Relaxed structures: SnSi3C

In SnSi3C, one C atom in 10 (next to 4 Sn) was replaced by N, Ga or Ge. All runs used one cell of 50 atoms, in which the atoms and the lattice relaxed.

SnSi3C (Imm2), relaxed in HSE06:
{"group": "Imm2", "cell": {"a": 3.689, "b": 3.741, "c": 26.426}, "sites": [["C", "2a", 0, 0, 0.0895], ["C", "2a", 0, 0, 0.4978], ["Si", "2a", 0, 0, 0.3044], ["Si", "2a", 0, 0, 0.7], ["Si", "2a", 0, 0, 0.9095], ["Si", "2b", 0, 0.5, 0.3567], ["Si", "2b", 0, 0.5, 0.7511], ["Si", "2b", 0, 0.5, 0.9617], ["Sn", "2b", 0, 0.5, 0.1356], ["Sn", "2b", 0, 0.5, 0.5438]]}

N substituting for C (next to 4 Sn) in SnSi3C (Imm2), 1 in 10, relaxed in r2SCAN:
50
Lattice="-7.4216 3.7551 0 -3.7107 -7.51 0 5.5661 1.8774 13.1866" pbc="T T T"
Sn -9.295 -3.755 1.147
Sn -5.547 -3.755 1.147
Sn -1.853 -3.752 1.148
Sn -5.566 0 1.149
Sn -1.857 -0.003 1.148
N -7.421 -3.755 2.35
C -3.709 -3.758 2.367
C -7.421 0.013 2.356
C -3.711 -0.013 2.356
C -0.001 0.003 2.367
Sn -3.711 -5.632 3.586
Sn -3.707 -1.883 3.587
Sn -0.004 -1.872 3.587
Sn -7.422 -1.848 3.577
Sn -3.711 1.848 3.577
Si -1.854 -5.638 5.275
Si -5.566 -1.883 5.273
Si -1.855 -1.877 5.284
Si -5.566 1.883 5.273
Si -1.857 1.883 5.275
Si -5.571 -3.754 6.63
Si -1.851 -3.758 6.627
Si -5.566 0 6.619
Si -1.86 0.003 6.627
Si 1.861 -0.001 6.63
Si -3.711 -3.756 8.027
Si 0.003 -3.756 8.029
Si -3.714 0.001 8.029
Si 0 0.001 8.027
Si -3.711 3.755 8.037
Si -0.001 -5.631 9.413
Si -3.713 -1.877 9.407
Si 0.002 -1.878 9.407
Si -3.71 1.876 9.413
Si 0 1.878 9.407
Si -5.567 -1.877 10.801
Si -1.855 -1.877 10.793
Si 1.856 -1.878 10.801
Si -1.852 1.875 10.802
Si 1.852 1.88 10.802
Si -1.857 -3.751 12.172
Si 1.855 -3.755 12.179
Si -1.854 -0.004 12.172
Si 1.859 -0.002 12.173
Si -1.859 3.757 12.173
C -0.015 -3.752 13.124
C -3.696 -0.003 13.124
C -0.014 -0.004 13.123
C 3.711 0 13.114
C 0.014 3.759 13.123

N substituting for C (next to 4 Sn) in SnSi3C (Imm2), 1 in 10, relaxed in PBEsol:
50
Lattice="-7.3537 3.7527 0 -3.6766 -7.5051 0 5.5152 1.8762 13.1943" pbc="T T T"
Sn -9.212 -3.751 1.137
Sn -5.495 -3.754 1.137
Sn -1.835 -3.749 1.135
Sn -5.515 0 1.135
Sn -1.842 -0.004 1.135
N -7.354 -3.752 2.348
C -3.671 -3.76 2.366
C -7.352 0.026 2.353
C -3.679 -0.026 2.353
C -0.006 0.007 2.366
Sn -7.353 -1.839 3.547
Sn -3.677 1.839 3.547
Sn -3.677 -5.629 3.568
Sn -3.676 -1.888 3.567
Sn -0.001 -1.865 3.567
Si -1.83 -5.631 5.283
Si -5.521 -1.876 5.282
Si -1.838 -1.876 5.294
Si -5.509 1.877 5.282
Si -1.846 1.878 5.283
Si -5.523 -3.752 6.629
Si -1.835 -3.756 6.631
Si -5.515 0 6.627
Si -1.842 0.004 6.631
Si 1.846 -0.001 6.629
Si -3.679 -3.753 8.041
Si 0.003 -3.756 8.048
Si -3.68 0.003 8.048
Si 0.003 0 8.041
Si -3.677 3.753 8.054
Si -0.001 -5.629 9.426
Si -3.68 -1.876 9.417
Si 0.003 -1.877 9.417
Si -3.676 1.876 9.426
Si 0 1.876 9.416
Si -5.515 -1.875 10.823
Si -1.838 -1.876 10.813
Si 1.838 -1.877 10.823
Si -1.834 1.874 10.823
Si 1.833 1.878 10.823
Si 1.838 -3.753 12.199
Si -1.839 -3.748 12.19
Si -1.838 -0.004 12.19
Si 1.837 -0.002 12.192
Si -1.837 3.754 12.192
C -0.01 -3.75 13.124
C -3.667 -0.002 13.124
C -0.01 -0.005 13.122
C 3.677 0 13.115
C 0.01 3.757 13.122

N substituting for C (next to 4 Sn) in SnSi3C (Imm2), 1 in 10, relaxed in HSE06:
50
Lattice="-7.3913 3.7468 0 -3.6953 -7.493 0 5.5433 1.8731 13.1692" pbc="T T T"
Sn -9.26 -3.746 1.15
Sn -5.522 -3.747 1.15
Sn -1.845 -3.743 1.148
Sn -5.543 0 1.149
Sn -1.851 -0.003 1.148
N -7.391 -3.746 2.345
C -3.692 -3.75 2.363
C -7.39 0.014 2.351
C -3.697 -0.014 2.351
C -0.004 0.004 2.363
Sn -3.695 -5.62 3.572
Sn -3.691 -1.879 3.573
Sn -0.004 -1.867 3.573
Sn -7.391 -1.841 3.562
Sn -3.696 1.841 3.562
Si -1.846 -5.626 5.26
Si -5.543 -1.879 5.257
Si -1.848 -1.873 5.27
Si -5.544 1.879 5.257
Si -1.85 1.88 5.26
Si -1.844 -3.75 6.613
Si -5.549 -3.745 6.617
Si -5.543 0 6.605
Si -1.852 0.004 6.613
Si 1.854 -0.001 6.617
Si -3.696 -3.747 8.014
Si 0.003 -3.749 8.016
Si -3.699 0.002 8.016
Si 0 0.001 8.014
Si -3.696 3.747 8.026
Si -0.001 -5.619 9.402
Si -3.698 -1.872 9.394
Si 0.002 -1.874 9.394
Si -3.694 1.872 9.402
Si 0 1.873 9.395
Si -5.544 -1.872 10.792
Si -1.848 -1.873 10.783
Si 1.848 -1.874 10.792
Si -1.844 1.872 10.793
Si 1.844 1.875 10.793
Si -1.849 -3.743 12.163
Si 1.848 -3.747 12.17
Si -1.847 -0.004 12.163
Si 1.849 -0.002 12.165
Si -1.85 3.749 12.165
C -0.013 -3.742 13.116
C -3.683 -0.004 13.116
C -0.013 -0.005 13.115
C 3.696 0 13.106
C 0.013 3.752 13.115

Ga substituting for C (next to 4 Sn) in SnSi3C (Imm2), 1 in 10, relaxed in r2SCAN:
50
Lattice="-7.3651 3.7873 0 -3.6823 -7.574 0 5.5237 1.8934 13.4441" pbc="T T T"
Sn -9.33 -3.777 1.061
Sn -5.399 -3.797 1.061
Sn -1.796 -3.782 1.132
Sn -5.524 0 1.142
Sn -1.886 -0.005 1.132
C -3.593 -3.831 2.385
C -3.705 -0.145 2.41
C -0.09 0.044 2.385
C -7.342 0.145 2.41
Ga -7.365 -3.787 2.6
Sn -3.682 -5.68 3.605
Sn -3.695 -1.999 3.621
Sn 0.012 -1.788 3.621
Sn -7.362 -1.571 3.796
Sn -3.685 1.572 3.796
Si -1.841 -1.893 5.41
Si -1.89 -5.626 5.458
Si -5.486 -1.84 5.47
Si -5.562 1.841 5.47
Si -1.792 1.839 5.458
Si -5.543 -3.789 6.748
Si 1.86 0.002 6.748
Si -1.876 -3.76 6.806
Si -1.807 -0.027 6.806
Si -5.524 0 6.862
Si -3.715 -3.769 8.211
Si -0.024 -3.802 8.234
Si -3.658 0.016 8.234
Si 0.033 -0.018 8.211
Si -3.683 3.787 8.202
Si -0.003 -5.689 9.59
Si -3.686 -1.89 9.59
Si 0.004 -1.897 9.59
Si -3.68 1.902 9.59
Si 0 1.894 9.574
Si -5.519 -1.902 10.991
Si -1.841 -1.893 10.998
Si 1.836 -1.885 10.991
Si -1.843 1.882 10.989
Si 1.842 1.905 10.989
Si 1.841 -3.787 12.341
Si -1.841 -3.782 12.372
Si -1.842 -0.005 12.372
Si 1.842 0.019 12.358
Si -1.843 3.768 12.358
C 0.034 -3.818 13.294
C -3.717 0.031 13.294
C 0.045 0.025 13.305
C 3.683 0 13.334
C -0.046 3.762 13.305

Ga substituting for C (next to 4 Sn) in SnSi3C (Imm2), 1 in 10, relaxed in PBEsol:
50
Lattice="-7.3175 3.7824 0 -3.6581 -7.5633 0 5.4878 1.8905 13.4185" pbc="T T T"
Sn -9.259 -3.771 1.048
Sn -5.375 -3.792 1.048
Sn -1.781 -3.776 1.113
Sn -5.488 0 1.127
Sn -1.877 -0.005 1.113
C -3.57 -3.829 2.365
C -3.682 -0.153 2.394
C -0.088 0.047 2.365
C -7.294 0.154 2.394
Ga -7.317 -3.781 2.625
Sn -3.658 -5.672 3.569
Sn -3.673 -2.005 3.59
Sn 0.015 -1.776 3.59
Sn -7.314 -1.542 3.784
Sn -3.662 1.543 3.784
Si -1.892 -5.615 5.446
Si -1.829 -1.891 5.393
Si -1.766 1.834 5.446
Si -5.439 -1.83 5.46
Si -5.537 1.831 5.46
Si -5.509 -3.782 6.727
Si 1.851 0.001 6.727
Si -1.868 -3.752 6.793
Si -1.79 -0.03 6.793
Si -5.488 0 6.86
Si -3.698 -3.76 8.203
Si -0.03 -3.802 8.229
Si -3.628 0.021 8.229
Si 0.04 -0.021 8.203
Si -3.659 3.782 8.192
Si -0.003 -5.685 9.582
Si -3.663 -1.884 9.578
Si 0.004 -1.898 9.578
Si -3.655 1.903 9.582
Si 0 1.891 9.556
Si -5.481 -1.898 10.986
Si -1.829 -1.891 10.99
Si 1.823 -1.884 10.986
Si -1.827 1.878 10.982
Si 1.827 1.904 10.982
Si 1.83 -3.782 12.332
Si 1.829 0.02 12.345
Si -1.83 3.762 12.345
Si -1.831 -3.775 12.363
Si -1.828 -0.006 12.363
C 0.027 -3.814 13.265
C -3.685 0.032 13.265
C 0.036 0.025 13.277
C 3.659 0 13.301
C -0.037 3.757 13.277

Ga substituting for C (next to 4 Sn) in SnSi3C (Imm2), 1 in 10, relaxed in HSE06:
50
Lattice="-7.3396 3.7796 0 -3.6692 -7.5578 0 5.5044 1.8891 13.4262" pbc="T T T"
Sn -9.297 -3.768 1.059
Sn -5.381 -3.789 1.059
Sn -1.789 -3.774 1.129
Sn -5.505 0 1.14
Sn -1.88 -0.005 1.129
C -3.579 -3.824 2.376
C -3.693 -0.15 2.401
C -0.091 0.045 2.376
C -7.316 0.151 2.401
Ga -7.339 -3.779 2.614
Sn -3.669 -5.668 3.584
Sn -3.683 -1.999 3.602
Sn 0.014 -1.78 3.602
Sn -7.336 -1.548 3.79
Sn -3.673 1.549 3.79
Si -1.889 -5.611 5.444
Si -1.835 -1.889 5.393
Si -1.78 1.833 5.444
Si -5.461 -1.833 5.457
Si -5.548 1.834 5.457
Si -5.525 -3.781 6.732
Si 1.855 0.002 6.732
Si -1.872 -3.751 6.793
Si -1.798 -0.028 6.793
Si -5.505 0 6.853
Si -3.706 -3.759 8.199
Si -0.027 -3.797 8.223
Si -3.643 0.018 8.223
Si 0.036 -0.019 8.199
Si -3.67 3.779 8.189
Si -0.003 -5.678 9.58
Si -3.674 -1.884 9.578
Si 0.004 -1.895 9.578
Si -3.666 1.899 9.58
Si 0 1.89 9.56
Si -5.499 -1.897 10.982
Si -1.835 -1.889 10.988
Si 1.829 -1.882 10.982
Si -1.835 1.878 10.98
Si 1.835 1.901 10.98
Si 1.835 -3.779 12.334
Si 1.836 0.019 12.35
Si -1.836 3.76 12.35
Si -1.836 -3.772 12.365
Si -1.834 -0.006 12.365
C 0.032 -3.811 13.285
C -3.701 0.032 13.285
C 0.042 0.025 13.296
C 3.67 0 13.324
C -0.043 3.754 13.296

Ge substituting for C (next to 4 Sn) in SnSi3C (Imm2), 1 in 10, relaxed in r2SCAN:
50
Lattice="-7.4449 3.7809 0 -3.7226 -7.562 0 5.5838 1.8906 13.3426" pbc="T T T"
Sn -9.471 -3.774 1.043
Sn -5.419 -3.788 1.043
Sn -1.816 -3.776 1.134
Sn -5.584 0 1.148
Sn -1.907 -0.005 1.134
C -3.638 -3.819 2.363
C -3.743 -0.124 2.385
C -0.085 0.038 2.363
C -7.425 0.124 2.385
Ge -7.445 -3.781 2.567
Sn -3.723 -5.672 3.596
Sn -3.727 -1.987 3.614
Sn 0.005 -1.794 3.614
Sn -7.443 -1.544 3.827
Sn -3.724 1.544 3.827
Si -1.861 -1.891 5.343
Si -1.922 -5.626 5.398
Si -5.531 -1.85 5.409
Si -5.636 1.85 5.409
Si -1.8 1.845 5.398
Si -5.605 -3.784 6.705
Si -1.896 -3.754 6.745
Si -1.827 -0.027 6.745
Si 1.883 0.003 6.705
Si -5.584 0 6.795
Si -3.751 -3.763 8.136
Si 0.029 -0.018 8.136
Si -3.722 3.781 8.136
Si -0.023 -3.798 8.151
Si -3.7 0.017 8.151
Si -0.005 -5.676 9.52
Si -3.727 -1.883 9.516
Si 0.005 -1.898 9.516
Si -3.718 1.895 9.52
Si 0 1.89 9.501
Si -5.581 -1.899 10.902
Si -1.861 -1.891 10.905
Si 1.858 -1.882 10.902
Si -1.86 1.88 10.902
Si 1.86 1.901 10.902
Si 1.861 -3.781 12.249
Si -1.864 -3.774 12.28
Si -1.859 -0.007 12.28
Si 1.869 0.018 12.268
Si -1.869 3.763 12.268
C 0.026 -3.805 13.206
C -3.748 0.024 13.206
C 0.042 0.022 13.218
C 3.722 0 13.238
C -0.042 3.759 13.218

Ge substituting for C (next to 4 Sn) in SnSi3C (Imm2), 1 in 10, relaxed in PBEsol:
50
Lattice="-7.3986 3.7732 0 -3.6999 -7.5475 0 5.5492 1.8872 13.3248" pbc="T T T"
Sn -9.404 -3.766 1.031
Sn -5.394 -3.782 1.031
Sn -1.8 -3.769 1.114
Sn -5.549 0 1.133
Sn -1.899 -0.005 1.114
C -3.614 -3.816 2.344
C -0.086 0.042 2.344
C -3.72 -0.133 2.372
C -7.378 0.132 2.372
Ge -7.399 -3.774 2.591
Sn -3.7 -5.661 3.561
Sn -3.704 -1.993 3.582
Sn 0.004 -1.78 3.582
Sn -7.395 -1.515 3.822
Sn -3.704 1.514 3.822
Si -1.85 -1.887 5.331
Si -1.925 -5.615 5.39
Si -5.48 -1.841 5.404
Si -5.619 1.841 5.404
Si -1.774 1.841 5.39
Si -5.572 -3.776 6.691
Si -1.889 -3.744 6.734
Si -1.811 -0.029 6.734
Si 1.872 0.002 6.691
Si -5.549 0 6.795
Si -3.733 -3.752 8.133
Si -0.029 -3.796 8.149
Si -3.67 0.022 8.149
Si 0.033 -0.022 8.133
Si -3.699 3.773 8.133
Si -0.007 -5.668 9.517
Si -3.704 -1.876 9.509
Si 0.004 -1.898 9.509
Si -3.693 1.894 9.517
Si 0 1.887 9.491
Si -5.545 -1.894 10.902
Si -1.85 -1.887 10.904
Si 1.845 -1.88 10.902
Si -1.845 1.875 10.902
Si 1.845 1.898 10.902
Si 1.849 -3.774 12.249
Si -1.856 -3.767 12.279
Si -1.844 -0.007 12.279
Si 1.856 0.017 12.265
Si -1.856 3.757 12.265
C 0.019 -3.799 13.181
C -3.718 0.025 13.181
C 0.034 0.021 13.195
C 3.699 0 13.212
C -0.034 3.752 13.195

Ge substituting for C (next to 4 Sn) in SnSi3C (Imm2), 1 in 10, relaxed in HSE06:
50
Lattice="-7.4264 3.7714 0 -3.7131 -7.5426 0 5.5698 1.8856 13.3198" pbc="T T T"
Sn -9.446 -3.763 1.046
Sn -5.407 -3.779 1.046
Sn -1.811 -3.766 1.135
Sn -1.902 -0.005 1.135
Sn -5.57 0 1.15
C -3.628 -3.81 2.353
C -3.734 -0.127 2.376
C -0.085 0.039 2.353
C -7.406 0.128 2.376
Ge -7.426 -3.771 2.579
Sn -3.713 -5.657 3.581
Sn -3.719 -1.985 3.599
Sn 0.005 -1.786 3.599
Sn -7.424 -1.525 3.823
Sn -3.715 1.525 3.823
Si -1.857 -1.886 5.32
Si -1.921 -5.609 5.379
Si -5.514 -1.843 5.39
Si -5.626 1.843 5.39
Si -1.793 1.838 5.379
Si -5.593 -3.774 6.686
Si -1.893 -3.742 6.728
Si -1.82 -0.029 6.728
Si 1.88 0.003 6.686
Si -5.57 0 6.782
Si -3.744 -3.752 8.117
Si -0.025 -3.791 8.133
Si -3.688 0.019 8.133
Si 0.031 -0.02 8.117
Si -3.713 3.771 8.118
Si -0.006 -5.663 9.505
Si -3.719 -1.877 9.499
Si 0.006 -1.895 9.499
Si -3.707 1.892 9.505
Si 0 1.886 9.483
Si -5.567 -1.893 10.887
Si -1.857 -1.886 10.888
Si 1.853 -1.878 10.887
Si -1.854 1.875 10.887
Si 1.854 1.897 10.887
Si 1.857 -3.771 12.238
Si -1.86 -3.763 12.268
Si -1.853 -0.008 12.268
Si 1.864 0.017 12.256
Si -1.864 3.754 12.256
C 0.023 -3.796 13.194
C -3.736 0.024 13.194
C 0.038 0.021 13.205
C 3.713 0 13.225
C -0.038 3.75 13.205
